Relaxed structures: Ru7Rh

In Ru7Rh, every Rh atom was replaced by Al, Co, Ir or Pt. Each began in the structure of Ru7Rh, and the atoms and the lattice relaxed within its symmetry.

Ru7Al (P-6m2), relaxed in r2SCAN (VASP):
{"group": "P-6m2", "cell": {"a": 2.727, "c": 16.871}, "sites": [["Al", "1a", 0, 0, 0], ["Ru", "1b", 0, 0, 0.5], ["Ru", "2g", 0, 0, 0.2484], ["Ru", "2h", "1/3", "2/3", 0.1234], ["Ru", "2h", "1/3", "2/3", 0.3731]]}

Ru7Al (P-6m2), relaxed in PBEsol (VASP):
{"group": "P-6m2", "cell": {"a": 2.711, "c": 16.812}, "sites": [["Al", "1a", 0, 0, 0], ["Ru", "1b", 0, 0, 0.5], ["Ru", "2g", 0, 0, 0.2488], ["Ru", "2h", "1/3", "2/3", 0.124], ["Ru", "2h", "1/3", "2/3", 0.3734]]}

Ru7Ir (P-6m2), relaxed in PBEsol (VASP):
{"group": "P-6m2", "cell": {"a": 2.695, "c": 17.06}, "sites": [["Ir", "1a", 0, 0, 0], ["Ru", "1b", 0, 0, 0.5], ["Ru", "2g", 0, 0, 0.2509], ["Ru", "2h", "1/3", "2/3", 0.1277], ["Ru", "2h", "1/3", "2/3", 0.3753]]}

Ru7Pt (P-6m2), relaxed in PBEsol (VASP):
{"group": "P-6m2", "cell": {"a": 2.699, "c": 17.165}, "sites": [["Pt", "1a", 0, 0, 0], ["Ru", "1b", 0, 0, 0.5], ["Ru", "2g", 0, 0, 0.2526], ["Ru", "2h", "1/3", "2/3", 0.132], ["Ru", "2h", "1/3", "2/3", 0.3758]]}

Ru7Pt (P-6m2), relaxed in WC (Quantum ESPRESSO):
{"group": "P-6m2", "cell": {"a": 2.708, "c": 17.216}, "sites": [["Pt", "1a", 0, 0, 0], ["Ru", "1b", 0, 0, 0.5], ["Ru", "2g", 0, 0, 0.2525], ["Ru", "2h", "1/3", "2/3", 0.132], ["Ru", "2h", "1/3", "2/3", 0.3759]]}
